Relaxed structures: In5Ga3N8

In In5Ga3N8, a fraction x of the In atoms was replaced by Al. Every composition used one cell of 16 atoms with 5 of these sites, and the atoms and the lattice relaxed.

Al4InGa3N8 (P-4), relaxed in PBE (VASP):
{"group": "P-4", "cell": {"a": 4.538, "c": 9.052}, "sites": [["Al", "1a", 0, 0, 0], ["Al", "1d", 0.5, 0.5, 0.5], ["Al", "2g", 0, 0.5, 0.7562], ["Ga", "1c", 0.5, 0.5, 0], ["Ga", "2g", 0, 0.5, 0.2435], ["In", "1b", 0, 0, 0.5], ["N", "4h", 0.2346, 0.7516, 0.8782], ["N", "4h", 0.2655, 0.2799, 0.6354]]}

Al5Ga3N8 (P-4), relaxed in PBE (VASP):
{"group": "P-4", "cell": {"a": 4.455, "c": 8.913}, "sites": [["Al", "1a", 0, 0, 0], ["Al", "1b", 0, 0, 0.5], ["Al", "1d", 0.5, 0.5, 0.5], ["Al", "2g", 0, 0.5, 0.7477], ["Ga", "1c", 0.5, 0.5, 0], ["Ga", "2g", 0, 0.5, 0.2523], ["N", "4h", 0.2367, 0.7496, 0.8739], ["N", "4h", 0.2433, 0.2576, 0.6209]]}
